Relaxed structures: FeCo3Si2

Hydrostatic pressure was applied to FeCo3Si2. The atoms and the lattice relaxed at each pressure.

FeCo3Si2 (C2/m), at 2.5 GPa, spin-polarized, relaxed in PBEsol:
{"group": "C2/m", "cell": {"a": 6.593, "b": 3.925, "c": 4.842, "beta": 92.99}, "sites": [["Co", "2c", 0, 0, 0.5], ["Co", "4i", 0.1571, 0.5, 0.2094], ["Fe", "2a", 0, 0, 0], ["Si", "4i", 0.1732, 0.5, 0.7011]]}

FeCo3Si2 (C2/m), at 5 GPa, spin-polarized, relaxed in PBEsol:
{"group": "C2/m", "cell": {"a": 6.649, "b": 3.839, "c": 4.848, "beta": 90.02}, "sites": [["Co", "2c", 0, 0, 0.5], ["Co", "4i", 0.1666, 0.5, 0.2178], ["Fe", "2a", 0, 0, 0], ["Si", "4i", 0.1667, 0.5, 0.706]]}

FeCo3Si2 (started in C2/m), at 5 GPa, spin-polarized, relaxed in HSE06 (doubtful):
{"group": "P-3m1", "cell": {"a": 3.911, "c": 4.826}, "sites": [["Co", "1b", 0, 0, 0.5], ["Co", "2d", "1/3", "2/3", 0.1746], ["Fe", "1a", 0, 0, 0], ["Si", "2d", "1/3", "2/3", 0.675]]}

FeCo3Si2 (C2/m), at 7.5 GPa, spin-polarized, relaxed in PBEsol:
{"group": "C2/m", "cell": {"a": 6.553, "b": 3.898, "c": 4.808, "beta": 92.86}, "sites": [["Co", "2c", 0, 0, 0.5], ["Co", "4i", 0.1579, 0.5, 0.2095], ["Fe", "2a", 0, 0, 0], ["Si", "4i", 0.1728, 0.5, 0.7013]]}

FeCo3Si2 (C2/m), at 10 GPa, spin-polarized, relaxed in PBEsol:
{"group": "C2/m", "cell": {"a": 6.608, "b": 3.819, "c": 4.813, "beta": 90.09}, "sites": [["Co", "2c", 0, 0, 0.5], ["Co", "4i", 0.1664, 0.5, 0.217], ["Fe", "2a", 0, 0, 0], ["Si", "4i", 0.1669, 0.5, 0.7058]]}

FeCo3Si2 (started in C2/m), at 10 GPa, spin-polarized, relaxed in HSE06 (doubtful):
{"group": "P-3m1", "cell": {"a": 3.887, "c": 4.794}, "sites": [["Co", "1b", 0, 0, 0.5], ["Co", "2d", "1/3", "2/3", 0.1744], ["Fe", "1a", 0, 0, 0], ["Si", "2d", "1/3", "2/3", 0.6745]]}
